AgCu2SbS4 (I-42m)

The starting structure is a calculated one from the Alexandria database (agm004852709).

How was it computed?
The geometry is from r2SCAN (VASP, 520 eV cutoff) under symmetry constraints. Single-point runs followed with the hybrid HSE06 (VASP). Values from PBEsol (VASP) follow a separate relaxation.

Computing times, on virtual CPUs of a shared Intel Xeon server
Method | k-points | One run
r2SCAN (VASP) | 9×9×9 | not given
r2SCAN (GPAW) | 9×9×9 | 4.4 min on 8 CPUs
PBEsol (VASP) | 9×9×9 | not given
HSE06 (VASP) | 8×8×8 | not given
SCAN0 (VASP) | 3×3×3 | not given
One run is the wall time to compute the 8-atom cell from scratch, at fixed geometry with those k-points, plus any analysis of its bands, orbitals and charges, which differs between methods. HSE06 (VASP) takes its exact exchange from every second k-point along each axis. Semilocal runs correct the energies, forces and stresses of SCAN0 (VASP) for a coarse k-mesh, and a single run's time leaves them out.

Spin-orbit coupling is left out of the properties listed below, though the crystal holds Sb. The formation energy's elemental references include the S8 molecule.

Where are the atoms?
data_AgCu2SbS4
_symmetry_space_group_name_H-M 'I-42m'
_symmetry_Int_Tables_number 121
_cell_length_a 5.575
_cell_length_b 5.575
_cell_length_c 10.716
_cell_angle_alpha 90
_cell_angle_beta 90
_cell_angle_gamma 90
loop_
_atom_site_label
_atom_site_fract_x
_atom_site_fract_y
_atom_site_fract_z
S1 0.2595 0.2595 0.1396
Cu1 0 0.5 0.25
Ag1 0 0 0
Sb1 0 0 0.5

Cu has 4 S at 2.30 Å; Ag has 4 S at 2.53 Å; Sb has 4 S at 2.42 Å.

What does the calculation predict?
Property | Method and value
Band gap (eV) | r2SCAN gives 0.00, HSE06 gives 0.74, PBEsol gives 0.00
Formation energy (eV/atom) | r2SCAN gives −0.276, PBEsol gives −0.207
Volume per atom (Å³) | r2SCAN gives 20.82, PBEsol gives 20.29

It has no band gap in r2SCAN. SCAN0 typically makes a semiconductor's gap 0.7 eV too wide. The hybrid SCAN0 in the program VASP disagrees on the band gap, giving 1.46 eV.

What is known of its stability?
At 0 K, the machine-learned potential PET-MAD-S 1.6 finds no imaginary vibration in a supercell of 64 atoms.